Crystal record: FeCo2Ni (P3m1)

FeCo2Ni was modelled from IrCo2Ni (P3m1; itself made from IrCo3 by substitution) by replacing Ir by Fe.

We optimised the atoms and lattice with plane-wave PBE in VASP, keeping the symmetry. We then ran r2SCAN (VASP) on the result. For comparison we relaxed it with the machine-learned potential MACE-MPA-0.

Computing times, on virtual CPUs of a shared server
Method | k-points | One run
PBE (VASP) | 16×16×4 | 2.2 min on 1 CPU
r2SCAN (VASP) | 16×16×4 | 4.3 min on 2 CPUs
MACE-MPA-0 | n/a | under 1 s on 1 CPU
One run is the wall time to compute the 4-atom cell from scratch, at fixed geometry with those k-points, plus any analysis of its bands, orbitals and charges, which differs between methods.

The plasma energy is the unscreened one, from the bands' slopes on the Fermi surface, which was sampled on a fine grid of its own, and not on the k-mesh. It is not the plasmon's energy, which is shifted by transitions between bands. Among metals that have been measured, Drude fits to optical data mostly come within 10% of such values for simple and noble metals. They are up to about 40% lower for transition metals and their compounds, and lower still for strongly correlated ones. The mean over directions is a root mean square. The spins were started parallel, and another order may lie lower.

{"space_group": "P3m1 (No. 156)", "abc_angstrom": [2.496, 2.496, 8.199], "angles": [90, 90, 120], "sites": [["Co", "1b", 0.3333, 0.6667, 0.0024], ["Co", "1a", 0, 0, 0.2431], ["Ni", "1a", 0, 0, 0.753], ["Fe", "1b", 0.3333, 0.6667, 0.5015]]}

Method | Formation energy (eV/atom) | Spin moment per atom (μB) | Volume per atom (Å³) | Drude plasma energy (mean over directions), in eV
PBE | 0.015 | 1.58 | 11.06 | 5.58
MACE-MPA-0 | 0.029 | n/a | 11.27 | n/a
r2SCAN | n/a | 1.76 | n/a | n/a

It has no band gap in PBE, and the states at the Fermi level are mainly Co d, Fe d and Ni d. PBE in the program GPAW has no result, as it didn't converge within the allowed steps.

At 0 K, MACE-MPA-0 finds no imaginary vibration in a supercell of 64 atoms.